Relaxed structures: GeSi11

One point defect at a time was put into GeSi11: Si vacancy (site 1 of 5); Ge-on-Si antisite (site 2 of 5); Si vacancy (site 4 of 5). The perfect cell has 36 atoms. Its lattice was held, and the atoms relaxed.

A neutral Si vacancy (site 1 of 5) in GeSi11 (P31m), 36-atom cell, relaxed in r2SCAN:
35
Lattice="6.6576 0 6.3594 -3.3288 5.7656 6.3594 -3.3288 -5.7656 6.3594" pbc="T T T"
Si -0.006 0.01 0.388
Ge -0.02 0.035 2.83
Si -1.128 -1.957 3.576
Si 2.259 -0.002 3.576
Si -1.115 1.932 3.847
Si -1.127 -1.908 5.951
Si 2.215 0.022 5.951
Si -0.031 0.054 6.646
Si -3.307 1.921 6.717
Si -0.01 3.825 6.717
Si 0.011 -3.839 6.762
Si -3.336 -1.936 6.802
Si 3.319 -1.929 6.762
Si 3.345 1.921 6.802
Si 0.006 -3.841 9.129
Si 3.324 -1.926 9.129
Ge -0.006 0.01 9.067
Si -3.328 1.917 9.087
Si 0.004 3.841 9.087
Si -3.355 -1.975 9.209
Si 3.389 1.918 9.209
Si 2.204 -3.818 9.949
Si -1.121 -1.944 9.936
Si -4.404 -0.002 9.938
Si 2.244 -0.001 9.936
Si -1.127 1.952 9.922
Si 2.204 3.813 9.938
Si 2.215 -3.836 12.322
Si -1.12 -1.947 12.312
Si -4.439 -0.015 12.311
Si 2.247 -0.004 12.312
Si -1.114 1.93 12.289
Si 2.232 3.837 12.311
Si -0.006 0.01 13.082
Ge -0.001 0.001 15.487

A neutral Si vacancy (site 1 of 5) in GeSi11 (P31m), 36-atom cell, relaxed in PBEsol:
35
Lattice="6.6459 0 6.343 -3.3229 5.7555 6.343 -3.3229 -5.7555 6.343" pbc="T T T"
Si -0.008 0.014 0.396
Ge -0.029 0.05 2.847
Si -1.127 -1.965 3.562
Si 2.265 -0.007 3.562
Si -1.103 1.911 4.028
Si -1.127 -1.891 5.938
Si 2.201 0.031 5.938
Si -0.092 0.159 6.54
Si -3.209 1.918 6.643
Si -0.056 3.738 6.643
Si 0.012 -3.825 6.741
Si 3.306 -1.922 6.741
Si -3.334 -1.94 6.809
Si 3.347 1.917 6.809
Ge -0.015 0.026 8.991
Si -3.313 1.91 9.028
Si 0.003 3.825 9.028
Si 0.006 -3.832 9.102
Si 3.316 -1.921 9.102
Si -3.363 -2.006 9.227
Si 3.419 1.909 9.227
Si 2.2 -3.81 9.923
Si -1.113 -1.932 9.905
Si -4.39 -0.003 9.91
Si 2.23 -0.002 9.905
Si -1.127 1.953 9.892
Si 2.198 3.801 9.91
Si 2.21 -3.828 12.291
Si -1.121 -1.948 12.286
Si -4.428 -0.018 12.285
Si 2.247 -0.003 12.286
Si -1.113 1.928 12.252
Si 2.229 3.825 12.285
Si -0.007 0.013 13.047
Ge 0.001 -0.001 15.447

A neutral Ge-on-Si antisite (site 2 of 5) in GeSi11 (P31m), 36-atom cell, relaxed in r2SCAN:
{"group": "R3", "cell": {"a": 11.531, "c": 19.078}, "sites": [["Ge", "3a", 0, 0, 0.1878], ["Ge", "9b", 0.0001, 0.6664, 0.1879], ["Si", "3a", 0, 0, 0.3138], ["Si", "3a", 0, 0, 0.521], ["Si", "3a", 0, 0, 0.6453], ["Si", "3a", 0, 0, 0.8543], ["Si", "3a", 0, 0, 0.9788], ["Si", "9b", 0, 0.6665, 0.9808], ["Si", "9b", 0, 0.3335, 0.9785], ["Si", "9b", 0, 0.3337, 0.1876], ["Si", "9b", 0.108, 0.2207, 0.8118], ["Si", "9b", 0.108, 0.2208, 0.4788], ["Si", "9b", 0.1094, 0.2235, 0.1446], ["Si", "9b", 0.1103, 0.2219, 0.6876], ["Si", "9b", 0.1105, 0.2222, 0.3547], ["Si", "9b", 0.1105, 0.2222, 0.0206]]}

A neutral Ge-on-Si antisite (site 2 of 5) in GeSi11 (P31m), 36-atom cell, relaxed in PBEsol:
{"group": "R3", "cell": {"a": 11.511, "c": 19.029}, "sites": [["Ge", "3a", 0, 0, 0.1878], ["Ge", "9b", 0, 0.6664, 0.1879], ["Si", "3a", 0, 0, 0.3139], ["Si", "3a", 0, 0, 0.5209], ["Si", "3a", 0, 0, 0.6453], ["Si", "3a", 0, 0, 0.8543], ["Si", "3a", 0, 0, 0.9787], ["Si", "9b", 0, 0.3335, 0.9785], ["Si", "9b", 0, 0.6665, 0.981], ["Si", "9b", 0, 0.3337, 0.1876], ["Si", "9b", 0.1078, 0.2206, 0.8118], ["Si", "9b", 0.1079, 0.2208, 0.4788], ["Si", "9b", 0.1093, 0.2236, 0.1445], ["Si", "9b", 0.1102, 0.2218, 0.6876], ["Si", "9b", 0.1104, 0.2222, 0.0206], ["Si", "9b", 0.1104, 0.2222, 0.3547]]}

A neutral Si vacancy (site 4 of 5) in GeSi11 (P31m), 36-atom cell, relaxed in r2SCAN:
{"group": "R3", "cell": {"a": 11.531, "c": 19.078}, "sites": [["Ge", "9b", 0.0002, 0.6664, 0.1873], ["Si", "3a", 0, 0, 0.1996], ["Si", "3a", 0, 0, 0.5196], ["Si", "3a", 0, 0, 0.6438], ["Si", "3a", 0, 0, 0.8543], ["Si", "3a", 0, 0, 0.9788], ["Si", "9b", 0, 0.3335, 0.187], ["Si", "9b", 0.0022, 0.3344, 0.9783], ["Si", "9b", 0.0022, 0.6677, 0.9807], ["Si", "9b", 0.1054, 0.2154, 0.1484], ["Si", "9b", 0.1076, 0.2203, 0.4757], ["Si", "9b", 0.1078, 0.2202, 0.8114], ["Si", "9b", 0.1087, 0.2188, 0.3517], ["Si", "9b", 0.1096, 0.2204, 0.0226], ["Si", "9b", 0.1097, 0.2208, 0.6875]]}

A neutral Si vacancy (site 4 of 5) in GeSi11 (P31m), 36-atom cell, relaxed in PBEsol:
{"group": "R3", "cell": {"a": 11.511, "c": 19.029}, "sites": [["Ge", "9b", 0.0005, 0.6678, 0.5205], ["Si", "3a", 0, 0, 0.2071], ["Si", "3a", 0, 0, 0.5197], ["Si", "3a", 0, 0, 0.6438], ["Si", "3a", 0, 0, 0.8542], ["Si", "3a", 0, 0, 0.9787], ["Si", "9b", 0.0002, 0.3329, 0.5202], ["Si", "9b", 0.003, 0.3354, 0.9785], ["Si", "9b", 0.0031, 0.6675, 0.981], ["Si", "9b", 0.1034, 0.2084, 0.3489], ["Si", "9b", 0.104, 0.2129, 0.1497], ["Si", "9b", 0.1069, 0.2192, 0.4741], ["Si", "9b", 0.1077, 0.2202, 0.8113], ["Si", "9b", 0.1093, 0.2199, 0.0232], ["Si", "9b", 0.1096, 0.2207, 0.6874]]}
